Relaxed structures: Tl2O

A second layer was laid on a sheet of Tl2O, in different stackings. The atoms and the in-plane lattice relaxed, and the threefold axis kept the layers from sliding.

A sheet of Tl2O, relaxed in PBEsol+D3(BJ) (GPAW):
3
Lattice="3.4096 0 0 -1.7048 2.9528 0 0 0 16.0248" pbc="T T F"
Tl 0 1.969 6.475
O 1.705 0.984 8.014
Tl 0 0 9.553

A sheet of Tl2O, relaxed in PBE+D3(BJ) (CP2K):
3
Lattice="3.5697 0 0 -1.7849 3.0915 0 0 0 16.0248" pbc="T T F"
Tl 0 2.061 6.479
O 1.785 1.03 8.014
Tl 0 0 9.549

A sheet of Tl2O, two layers, parallel, Tl over O, relaxed in r2SCAN (VASP) (doubtful):
6
Lattice="3.5291 0 0 -1.7646 3.0563 0 0 0 22.1487" pbc="T T F"
Tl 1.765 1.019 6.264
O 0 0 7.782
Tl 0 2.038 9.3
Tl 0 0 12.849
O 0 2.038 14.367
Tl 1.765 1.019 15.885

A sheet of Tl2O, two layers, parallel, Tl over O, relaxed in PBEsol (Quantum ESPRESSO):
6
Lattice="3.4753 0 0 -1.7377 3.0097 0 0 0 22.1487" pbc="T T F"
Tl 1.738 1.003 6.386
O 0 0 7.907
Tl 0 2.006 9.428
Tl 0 0 12.721
O 0 2.006 14.241
Tl 1.738 1.003 15.763

A sheet of Tl2O, two layers, parallel, Tl over O, relaxed in PBEsol+D3(BJ) (GPAW):
6
Lattice="3.4167 0 0 -1.7084 2.959 0 0 0 22.1487" pbc="T T F"
Tl 1.708 0.986 6.476
O 0 0 8.008
Tl 0 1.973 9.535
Tl 0 0 12.614
O 0 1.973 14.141
Tl 1.708 0.986 15.673

A sheet of Tl2O, two layers, parallel, Tl over O, relaxed in PBE+D3(BJ) (CP2K):
6
Lattice="3.5759 0 0 -1.788 3.0968 0 0 0 22.1487" pbc="T T F"
Tl 1.788 1.032 6.388
O 0 0 7.917
Tl 0 2.065 9.443
Tl 0 0 12.706
O 0 2.065 14.232
Tl 1.788 1.032 15.761

A sheet of Tl2O, two layers, parallel, Tl over Tl, relaxed in r2SCAN (VASP):
6
Lattice="3.5232 0 0 -1.7616 3.0512 0 0 0 22.8487" pbc="T T F"
Tl 1.762 1.017 6.267
O 0 0 7.787
Tl 0 2.034 9.309
Tl 0 2.034 13.54
O 1.762 1.017 15.062
Tl 0 0 16.582

A sheet of Tl2O, two layers, parallel, Tl over Tl, relaxed in PBEsol (Quantum ESPRESSO):
6
Lattice="3.4672 0 0 -1.7336 3.0027 0 0 0 22.8487" pbc="T T F"
Tl 1.734 1.001 6.36
O 0 0 7.885
Tl 0 2.002 9.411
Tl 0 2.002 13.438
O 1.734 1.001 14.963
Tl 0 0 16.488

A sheet of Tl2O, two layers, parallel, Tl over Tl, relaxed in PBEsol+D3(BJ) (GPAW):
6
Lattice="3.403 0 0 -1.7015 2.9471 0 0 0 22.8487" pbc="T T F"
Tl 1.702 0.982 6.495
O 0 0 8.032
Tl 0 1.965 9.569
Tl 0 1.965 13.279
O 1.702 0.982 14.816
Tl 0 0 16.354

A sheet of Tl2O, two layers, parallel, Tl over Tl, relaxed in PBE+D3(BJ) (CP2K):
6
Lattice="3.5669 0 0 -1.7835 3.089 0 0 0 22.8487" pbc="T T F"
Tl 1.783 1.03 6.398
O 0 0 7.932
Tl 0 2.059 9.464
Tl 0 2.059 13.385
O 1.783 1.03 14.917
Tl 0 0 16.451

A sheet of Tl2O, two layers, turned 180°, Tl over Tl, relaxed in r2SCAN (VASP):
6
Lattice="3.5239 0 0 -1.7619 3.0518 0 0 0 22.8487" pbc="T T F"
Tl 1.762 1.017 6.274
O 0 0 7.794
Tl 0 2.035 9.316
Tl 0 2.035 13.533
O 0 0 15.055
Tl 1.762 1.017 16.575

A sheet of Tl2O, two layers, turned 180°, Tl over Tl, relaxed in PBEsol (Quantum ESPRESSO):
6
Lattice="3.4674 0 0 -1.7337 3.0029 0 0 0 22.8487" pbc="T T F"
Tl 1.734 1.001 6.357
O 0 0 7.882
Tl 0 2.002 9.407
Tl 0 2.002 13.441
O 0 0 14.967
Tl 1.734 1.001 16.492

A sheet of Tl2O, two layers, turned 180°, Tl over Tl, relaxed in PBEsol+D3(BJ) (GPAW):
6
Lattice="3.4037 0 0 -1.7018 2.9477 0 0 0 22.8487" pbc="T T F"
Tl 1.702 0.983 6.492
O 0 0 8.03
Tl 0 1.965 9.566
Tl 0 1.965 13.283
O 0 0 14.819
Tl 1.702 0.983 16.356

A sheet of Tl2O, two layers, turned 180°, Tl over Tl, relaxed in PBE+D3(BJ) (CP2K):
6
Lattice="3.5673 0 0 -1.7837 3.0894 0 0 0 22.8487" pbc="T T F"
Tl 1.784 1.03 6.399
O 0 0 7.933
Tl 0 2.06 9.465
Tl 0 2.06 13.384
O 0 0 14.916
Tl 1.784 1.03 16.45

A sheet of Tl2O, two layers, turned 180°, Tl over a deeper Tl, relaxed in r2SCAN (VASP) (doubtful):
6
Lattice="3.5308 0 0 -1.7654 3.0578 0 0 0 22.1487" pbc="T T F"
Tl 1.765 1.019 6.252
O 0 0 7.771
Tl 0 2.039 9.285
Tl 1.765 1.019 12.862
O 0 2.039 14.379
Tl 0 0 15.897

A sheet of Tl2O, two layers, turned 180°, Tl over a deeper Tl, relaxed in PBEsol (Quantum ESPRESSO):
6
Lattice="3.4796 0 0 -1.7398 3.0135 0 0 0 22.1487" pbc="T T F"
Tl 1.74 1.004 6.372
O 0 0 7.893
Tl 0 2.009 9.406
Tl 1.74 1.004 12.739
O 0 2.009 14.258
Tl 0 0 15.778

A sheet of Tl2O, two layers, turned 180°, Tl over a deeper Tl, relaxed in PBEsol+D3(BJ) (GPAW):
6
Lattice="3.4192 0 0 -1.7096 2.9611 0 0 0 22.1487" pbc="T T F"
Tl 1.71 0.987 6.469
O 0 0 8.002
Tl 0 1.974 9.523
Tl 1.71 0.987 12.623
O 0 1.974 14.149
Tl 0 0 15.68

A sheet of Tl2O, two layers, turned 180°, Tl over a deeper Tl, relaxed in PBE+D3(BJ) (CP2K):
6
Lattice="3.5799 0 0 -1.7899 3.1003 0 0 0 22.1487" pbc="T T F"
Tl 1.79 1.033 6.39
O 0 0 7.921
Tl 0 2.067 9.438
Tl 1.79 1.033 12.707
O 0 2.067 14.231
Tl 0 0 15.759
